Monoclinic K2PbSiTe4 from first principles

The starting structure is that of KBiS2 (R-3m), with Bi replaced by equal parts of Pb and Si and S replaced by Te in one ordered arrangement.

How was it computed?
Structure relaxed by PBE in a DFT program. Also run on that structure: r2SCAN. Relaxed separately: the machine-learned potential PET-MAD-S 1.6.

Computing times, on virtual CPUs of a shared Intel Xeon (Granite Rapids) server
Method | k-points | One run
PBE | 9×9×5 | 88 s on 4 CPUs
r2SCAN | 9×9×5 | 3.3 min on 1 CPU
PET-MAD-S 1.6 | n/a | under 1 s on 1 CPU
One run is the wall time to compute the 8-atom cell from scratch, at fixed geometry with those k-points, plus any analysis of its bands, orbitals and charges, which differs between methods.

The density of states is a broadened average over interpolated bands, and can be 20% or more from the value at the Fermi level itself.

Where are the atoms?
{"space_group": "C2/m (No. 12)", "abc_angstrom": [16.834, 4.215, 7.905], "angles": [90, 102.01, 90], "sites": [["Si", "2d", 0, 0.5, 0.5], ["K", "4i", 0.7358, 0, 0.2407], ["Te", "4i", 0.0948, 0, 0.4047], ["Te", "4i", 0.396, 0, 0.1764], ["Pb", "2a", 0, 0, 0]]}

What does the calculation predict?
Property | PBE | PET-MAD-S 1.6 | r2SCAN
Formation energy (eV/atom) | −0.413 | −0.548 | n/a
Volume per atom (Å³) | 34.29 | 33.59 | n/a
Bulk modulus (GPa) | 25 | 28 | n/a
Density of states at E_F (states/eV per atom) | 0.52 | n/a | 0.44
Shear modulus (GPa) | 10 | 13 | n/a
Highest phonon at Γ (cm⁻¹) | 238 | 236 | n/a

It has no band gap in PBE, and the states at the Fermi level are mainly Te p.

What is known of its stability?
At 0 K, PBE finds no imaginary vibration at the zone centre.